Computed properties of Nb3AsN (Pm-3m)

Nb3AsN was modelled from Nb3AuN (Pm-3m) by replacing Au by As.

r2SCAN: meta-GGA DFT (our DFT code), gave the structure
PBEsol: plane-wave DFT (our DFT code), relaxed for itself

Computing times, on virtual CPUs of a shared AMD EPYC server
Method | k-points | One run
r2SCAN (our DFT code) | 8×8×8 | 17 s on 1 CPU
r2SCAN (VASP) | 8×8×8 | not given
PBEsol (our DFT code) | 8×8×8 | 11 s on 1 CPU
rMS-RPBEl (VASP) | 8×8×8 | not given
r2SCAN+D3(BJ)-ATM+SOC (our DFT code) | 8×8×8 | 19 s on 1 CPU
HSE06 (our DFT code) | 7×7×7 | 28 s on 2 CPUs
PBEsol+DMFT (w2dynamics) | 16×16×16 | not given
One run is the wall time to compute the 5-atom cell from scratch, at fixed geometry with those k-points, plus any analysis of its bands, orbitals and charges, which differs between methods. DMFT's k-points and times are for primitive cells, which can have fewer atoms, and one run covers its bands and all the iterations of its loop.

A machine-learned potential finds that this structure, once disturbed, distorts and gains at least 171 meV per atom. The plasma energy is the unscreened one, from the bands' slopes on the Fermi surface, which was sampled on a fine grid of its own, and not on the k-mesh. It is not the plasmon's energy, which is shifted by transitions between bands. Among metals that have been measured, Drude fits to optical data mostly come within 10% of such values for simple and noble metals. They are up to about 40% lower for transition metals and their compounds, and lower still for strongly correlated ones. The product ρλ of resistivity and mean free path follows from the Fermi surface alone, which was sampled on a fine grid of its own, and not on the k-mesh. It assumes one mean free path λ for all electrons, and gives neither ρ nor λ by itself. The smaller it is, the less resistivity a thin film's or wire's surfaces add. As a guide to real films it is rough: among metals that have been measured, fits to resistivity against thickness match it for some, and are larger for most, at times tenfold.

data_Nb3AsN
_symmetry_space_group_name_H-M 'Pm-3m'
_symmetry_Int_Tables_number 221
_cell_length_a 4.212
_cell_length_b 4.212
_cell_length_c 4.212
_cell_angle_alpha 90
_cell_angle_beta 90
_cell_angle_gamma 90
loop_
_atom_site_label
_atom_site_fract_x
_atom_site_fract_y
_atom_site_fract_z
N1 0.5 0.5 0.5
Nb1 0 0.5 0.5
As1 0 0 0

At 0 K, PBEsol finds it unstable, with imaginary vibration at the zone centre (down to 39i cm⁻¹).

Formation energy (eV/atom): r2SCAN gives −0.558, PBEsol gives −0.593
Volume per atom (Å³): r2SCAN gives 14.94, PBEsol gives 14.63
Drude plasma energy (mean over directions), in eV: r2SCAN gives 4.66, PBEsol gives 4.55
Resistivity times mean free path, ρλ (mean over directions), in 10⁻¹⁶ Ω m²: r2SCAN gives 14.83, PBEsol gives 15.20

It has no band gap in r2SCAN, and the states at the Fermi level are mainly Nb d. It has none in HSE06 either. Dynamical mean-field theory (PBEsol+DMFT in w2dynamics; U = 3.1 eV and J = 0.48 eV on Nb d; a static U of 2 eV on As p and 6 eV on N p) describes the paramagnet at 600 K. Such results depend on U and J, and some true Mott insulators stay metals. The paramagnet is a Fermi liquid. It has a mass enhancement of 1.1 and no large unscreened d moment.